Relaxed structures: Ni3O4

In Ni3O4, a fraction x of the Ni atoms was replaced by Cu. Every composition used one cell of 14 atoms with 6 of these sites, and the atoms and the lattice relaxed.

CuNi2O4 (Fd-3m), spin-polarized, relaxed in PBE (VASP):
{"group": "Fd-3m", "origin": 2, "cell": {"a": 8.206}, "sites": [["Cu", "8b", 0.125, 0.125, 0.625], ["Ni", "16c", 0, 0, 0], ["O", "32e", 0.0134, 0.0134, 0.2366]]}

Cu3O4 (Fd-3m), spin-polarized, relaxed in PBE (VASP):
{"group": "Fd-3m", "origin": 2, "cell": {"a": 8.338}, "sites": [["Cu", "8b", 0.125, 0.125, 0.625], ["Cu", "16c", 0, 0, 0], ["O", "32e", 0.0095, 0.0095, 0.2405]]}
